Monoclinic Sc2NbSbO8 from first principles

Sc2NbSbO8 was modelled from Al2NbSbO8 (Cm; itself made from CoNbO4 by substitution) by replacing Al by Sc.

Method
We optimised the atoms and lattice with plane-wave r2SCAN, keeping the symmetry. We then ran the hybrid PBE0 on the result. For comparison we relaxed it with PBEsol and the machine-learned potential MACE-MPA-0.

Computing times, on virtual CPUs of a shared Intel Xeon (Granite Rapids) server
Method | k-points | One run
r2SCAN | 7×7×4 | 2 min on 2 CPUs
PBEsol | 7×7×4 | 2.5 min on 1 CPU
r2SCAN+D3(BJ) | 7×7×4 | 2.5 min on 1 CPU
PBE0 | 4×4×2 | 5.7 min on 1 CPU
MACE-MPA-0 | n/a | under 1 s on 1 CPU
One run is the wall time to compute the 12-atom cell from scratch, at fixed geometry with those k-points, plus any analysis of its bands, orbitals and charges, which differs between methods.

Structure
The crystal is monoclinic (Cm). Its primitive cell in extended XYZ format, in Å:
12
Lattice="6.4652 -1.956 0.0561 6.4652 1.956 0.0561 -2.065 0 6.4789" pbc="T T T"
O 11.947 0 0.965
O -1.124 0 5.715
O 7.936 0 5.625
O 0.747 0 3.213
O 7.756 0 1.306
O 10.197 0 3.41
O 2.901 0 1.038
O 3.107 0 5.231
Sc 9.977 0 1.405
Sc 0.905 0 5.116
Nb 9.957 0 5.194
Sb 0.887 0 1.329

Sc has 6 O at 1.91 to 2.40 Å; Nb has 6 O at 1.80 to 2.25 Å; Sb has 6 O at 1.89 to 2.09 Å.

Properties
Property | r2SCAN | PBE0 | PBEsol | MACE-MPA-0
Band gap (eV) | 3.79 | 5.69 | 3.17 | n/a
Formation energy (eV/atom) | −2.908 | n/a | −2.727 | −2.812
Volume per atom (Å³) | 13.69 | n/a | 13.64 | 14.14
Mean static permittivity | 20.1 | n/a | 20.9 | n/a
Bulk modulus (GPa) | n/a | n/a | 157 | 146
Harmonic-mean electron mass (m_e) | n/a | n/a | 0.970 | n/a

In r2SCAN the gap is indirect; the valence edge is mainly O p; the conduction edge is mainly Nb d.

Stability
At 0 K, r2SCAN finds no imaginary vibration at the zone centre.